Zr3CrN4 (Pm-3m)

Zr3CrN4 was modelled from HfN (Fm-3m) by replacing 75% of the Hf by Zr in an ordered pattern, then replacing Hf by Cr.

Method
Structure relaxed by PBEsol in the program VASP. Relaxed separately: the machine-learned potential SevenNet-0.

Computing times, on virtual CPUs of a shared server
Method | k-points | One run
PBEsol (VASP) | 9×9×9 | 3.5 min on 1 CPU
SCAN (VASP) | 9×9×9 | 13 min on 1 CPU
SevenNet-0 | n/a | under 1 s on 1 CPU
One run is the wall time to compute the 8-atom cell from scratch, at fixed geometry with those k-points, plus any analysis of its bands, orbitals and charges, which differs between methods.

The density of states is a broadened average over interpolated bands, and can be 20% or more from the value at the Fermi level itself. Bulk Zr3CrN4 was computed with parallel spins. At its relaxed geometry under PBEsol, the lower of two antiparallel starts ends about 100 meV per magnetic atom higher, and no other order was tried.

Properties
Property | Method and value
Formation energy (eV/atom) | PBEsol gives −1.572, SevenNet-0 gives −1.308
Spin moment per atom (μB) | PBEsol gives 0.38
Volume per atom (Å³) | PBEsol gives 11.27, SevenNet-0 gives 11.63
Bulk modulus (GPa) | SevenNet-0 gives 283
Density of states at E_F (states/eV per atom) | PBEsol gives 0.35

It has no band gap in PBEsol, and the states at the Fermi level are mainly Cr d and Zr d.

Stability
At 0 K, SevenNet-0 finds it unstable, with imaginary vibration at the zone centre (down to 131i cm⁻¹).

Structure
The crystal is cubic (Pm-3m). Its primitive cell in POSCAR format:
Zr3CrN4
1.0
4.4841 0 0
0 4.4841 0
0 0 4.4841
N Zr Cr
4 3 1
Direct
0.5 0.5 0.5
0 0 0.5
0.5 0 0
0 0.5 0
0 0 0
0.5 0.5 0
0.5 0 0.5
0 0.5 0.5